Relaxed structures: TaMoS3Te

One point defect at a time was put into TaMoS3Te: S vacancy (site 2 of 3); Ta-on-Mo antisite; Mo-on-Te antisite. The perfect cell has 24 atoms. Its lattice was held, and the atoms relaxed.

TaMoS3Te (Imm2), relaxed in r2SCAN+rVV10:
{"group": "Imm2", "cell": {"a": 3.219, "b": 27.021, "c": 5.733}, "sites": [["Mo", "4d", 0, 0.2497, 0.6669], ["S", "4d", 0, 0.1934, 0.3332], ["S", "4d", 0, 0.3066, 0.3364], ["S", "4d", 0, 0.442, 0.6654], ["Ta", "2a", 0, 0, 0.3349], ["Ta", "2b", 0, 0.5, 0.342], ["Te", "4d", 0, 0.0769, 0.6594]]}

TaMoS3Te (Imm2), relaxed in rVV10:
{"group": "Imm2", "cell": {"a": 3.267, "b": 27.032, "c": 5.799}, "sites": [["Mo", "4d", 0, 0.2503, 0.3315], ["S", "4d", 0, 0.0588, 0.3362], ["S", "4d", 0, 0.1927, 0.6619], ["S", "4d", 0, 0.3073, 0.6656], ["Ta", "2a", 0, 0, 0.6602], ["Ta", "2b", 0, 0.5, 0.6664], ["Te", "4d", 0, 0.4217, 0.3417]]}

A neutral S vacancy (site 2 of 3) in TaMoS3Te (Imm2), 24-atom cell, relaxed in r2SCAN+rVV10:
23
Lattice="-6.4384 0 0 -3.2192 0 5.7333 -1.6096 13.5105 -2.8667" pbc="T T T"
Te -6.436 11.338 -2.014
Te -3.216 11.439 -2.001
Ta -7.937 13.492 -0.963
Ta -4.932 13.49 -0.963
S -4.856 5.241 -0.886
S -1.59 5.239 -0.883
S -4.817 8.289 -0.89
S -1.629 8.289 -0.889
Te -1.607 2.037 0.87
Te -4.823 2.131 0.869
S -8.053 11.938 0.894
S -4.816 11.938 0.894
Mo -8.059 6.765 1.005
Mo -4.826 6.765 1.005
S -6.442 5.238 1.947
Ta -9.654 13.499 1.893
Ta -6.435 13.496 1.876
S -3.223 5.306 1.99
S -6.442 8.287 1.976
S -6.444 1.543 3.76
S -3.207 1.542 3.76
Mo -9.662 6.773 3.889
Mo -6.441 6.769 3.878

A neutral S vacancy (site 2 of 3) in TaMoS3Te (Imm2), 24-atom cell, relaxed in rVV10:
23
Lattice="-6.534 0 0 -3.267 0 5.799 -1.6335 13.5162 -2.8995" pbc="T T T"
Te -6.531 11.305 -2.052
Te -3.263 11.406 -2.034
Ta -8.063 13.497 -0.988
Ta -4.998 13.495 -0.987
S -4.925 5.226 -0.885
S -1.617 5.222 -0.883
S -4.89 8.314 -0.885
S -1.652 8.314 -0.884
Te -1.631 2.075 0.87
Te -4.894 2.167 0.868
S -8.171 11.921 0.892
S -4.889 11.921 0.893
Mo -8.177 6.768 1.03
Mo -4.899 6.769 1.031
Ta -9.797 13.506 1.899
Ta -6.53 13.502 1.885
S -6.538 5.223 1.987
S -3.271 5.292 2.025
S -6.538 8.311 2.01
S -6.537 1.566 3.79
S -3.256 1.566 3.79
Mo -9.806 6.777 3.948
Mo -6.537 6.775 3.937

A neutral Ta-on-Mo antisite in TaMoS3Te (Imm2), 24-atom cell, relaxed in r2SCAN+rVV10:
24
Lattice="-6.4384 0 0 -3.2192 0 5.7333 -1.6096 13.5105 -2.8667" pbc="T T T"
Te -6.441 11.442 -1.951
Te -3.221 11.355 -1.952
S -4.828 5.22 -0.979
S -1.608 5.245 -0.952
S -4.827 8.293 -0.97
S -1.608 8.272 -0.941
Ta -8.151 13.508 -0.905
Ta -4.727 13.507 -0.906
Te -4.83 2.061 0.916
Te -1.611 2.149 0.917
Ta -4.827 6.756 0.947
S -8.04 11.949 0.947
S -4.84 11.948 0.947
Mo -8.047 6.755 0.957
S -6.453 5.223 1.933
S -3.202 5.224 1.933
S -6.453 8.296 1.921
S -3.201 8.299 1.921
Ta -9.659 13.506 1.933
Ta -6.44 13.505 1.948
S -6.43 1.554 3.816
S -3.23 1.554 3.815
Mo -9.657 6.764 3.819
Mo -6.436 6.763 3.819

A neutral Ta-on-Mo antisite in TaMoS3Te (Imm2), 24-atom cell, relaxed in rVV10:
24
Lattice="-6.534 0 0 -3.267 0 5.799 -1.6335 13.5162 -2.8995" pbc="T T T"
Te -6.535 11.38 -1.984
Te -3.266 11.373 -1.984
S -4.901 5.202 -0.979
S -1.634 5.224 -0.954
S -4.901 8.316 -0.968
S -1.634 8.295 -0.94
Ta -4.894 13.513 -0.925
Te -4.9 2.13 0.915
Te -1.634 2.138 0.915
S -8.167 11.928 0.948
S -4.901 11.926 0.949
Mo -8.168 6.757 0.979
Ta -4.901 6.759 0.97
Ta -9.801 13.512 1.945
Ta -6.534 13.512 1.948
Ta -6.54 -0.001 1.973
S -6.549 5.205 1.967
S -3.252 5.205 1.967
S -6.551 8.321 1.953
S -3.251 8.321 1.953
S -3.268 1.582 3.85
S -6.533 1.582 3.85
Mo -9.803 6.766 3.875
Mo -6.532 6.766 3.875

A neutral Mo-on-Te antisite in TaMoS3Te (Imm2), 24-atom cell, relaxed in r2SCAN+rVV10 (doubtful: the cell, or its vacuum, may be too small for this result):
24
Lattice="-6.4384 0 0 -3.2192 0 5.7333 -1.6096 13.5105 -2.8667" pbc="T T T"
Te -3.882 11.287 -2.324
Mo -5.807 6.917 -1.452
Mo -2.586 6.914 -1.46
Ta -8.495 13.244 -1.389
Ta -5.638 13.316 -1.307
S -7.415 5.396 -0.489
S -4.194 5.371 -0.511
S -4.194 8.42 -0.476
S -7.416 8.46 -0.509
Te -2.281 1.779 0.533
Te -5.516 2.006 0.537
S -8.748 11.701 0.583
S -5.461 11.771 0.609
Mo -7.421 6.933 1.408
Mo -4.2 6.877 1.405
Ta -7.128 13.336 1.461
Ta -10.363 13.48 1.474
S -9.015 5.385 2.378
S -5.825 5.377 2.373
S -5.78 8.42 2.36
S -9.068 8.456 2.379
Mo -9.815 11.452 2.892
S -7.086 1.387 3.33
S -3.969 1.461 3.394

A neutral Mo-on-Te antisite in TaMoS3Te (Imm2), 24-atom cell, relaxed in rVV10 (doubtful: the cell, or its vacuum, may be too small for this result):
24
Lattice="-6.534 0 0 -3.267 0 5.799 -1.6335 13.5162 -2.8995" pbc="T T T"
Te -3.935 11.28 -2.357
Mo -5.907 6.889 -1.461
Mo -2.637 6.886 -1.469
Ta -8.603 13.27 -1.414
Ta -5.703 13.358 -1.326
S -7.539 5.345 -0.49
S -4.268 5.322 -0.513
S -4.271 8.413 -0.474
S -7.54 8.453 -0.505
Te -2.297 1.845 0.533
Te -5.58 2.079 0.535
S -8.859 11.71 0.575
S -5.526 11.786 0.613
Mo -4.276 6.845 1.428
Mo -7.545 6.901 1.432
Ta -7.22 13.372 1.466
S -9.164 5.331 2.414
S -5.925 5.324 2.41
S -9.218 8.447 2.412
S -5.88 8.411 2.392
Mo -9.975 11.477 2.933
S -7.171 1.441 3.358
S -4.012 1.517 3.429
Ta -8.862 0.008 4.377
